Crystal record: CsRbIn2Cl6 (Cm)

This crystal was derived from CsInBr3 (Imm2) by replacing 50% of the Cs by Rb in an ordered pattern, then replacing Br by Cl.

PBEsol: plane-wave DFT (our DFT code), gave the structure
HSE06: hybrid DFT (VASP), at the PBEsol geometry
PET-OMAD-S+D3(BJ): machine-learned potential, relaxed for itself
r2SCAN: meta-GGA DFT (our DFT code), relaxed for itself

Computing times, on virtual CPUs of a shared AMD EPYC server
Method | k-points | One run
PBEsol (our DFT code) | 5×5×5 | 92 s on 1 CPU
r2SCAN (our DFT code) | 5×5×5 | 90 s on 1 CPU
TASK (VASP) | 5×5×5 | not given
HSE06 (VASP) | 3×3×3 | not given
DSH (VASP) | 3×3×3 | not given
PET-OMAD-S+D3(BJ) | n/a | under 1 s on 1 CPU
One run is the wall time to compute the 10-atom cell from scratch, at fixed geometry with those k-points, plus any analysis of its bands, orbitals and charges, which differs between methods. One run of DSH (VASP) leaves out the run for its permittivity.

Monoclinic, Cm (No. 8), with a = 15.059 Å, b = 8.791 Å, c = 5.951 Å, β = 112.7°
Cl 4b (0.0044, 0.258, 0.987), 4b (0.1444, 0.206, 0.631), 4b (0.3516, 0.277, 0.339)
In 4b (0.0018, 0.345, 0.375)
Rb 2a (0.1771, 0, 0.167)
Cs 2a (0.8185, 0, 0.807)

Cs has 8 Cl at 3.44 to 3.60 Å; Rb has 8 Cl at 3.30 to 3.53 Å.

Band gap (eV): PBEsol gives 3.07, HSE06 gives 4.22, r2SCAN gives 3.59
Formation energy (eV/atom): PBEsol gives −1.486, PET-OMAD-S+D3(BJ) gives −1.528, r2SCAN gives −1.707
Volume per atom (Å³): PBEsol gives 36.35, PET-OMAD-S+D3(BJ) gives 32.61, r2SCAN gives 37.21
Mean static permittivity: PBEsol gives 5.6, r2SCAN gives 5.1
Bulk modulus (GPa): PBEsol gives 7, PET-OMAD-S+D3(BJ) gives 10, r2SCAN gives 8
Harmonic-mean electron mass (m_e): PBEsol gives 1.324, r2SCAN gives 1.356
Mean electronic permittivity: PBEsol gives 2.78, r2SCAN gives 2.60

In PBEsol the gap is direct; the valence edge is mainly Cl p; the conduction edge is mainly In s and Cl p. The hybrid DSH in the program VASP disagrees on the band gap, giving 6.12 eV.

At 0 K, PBEsol finds no imaginary vibration at the zone centre.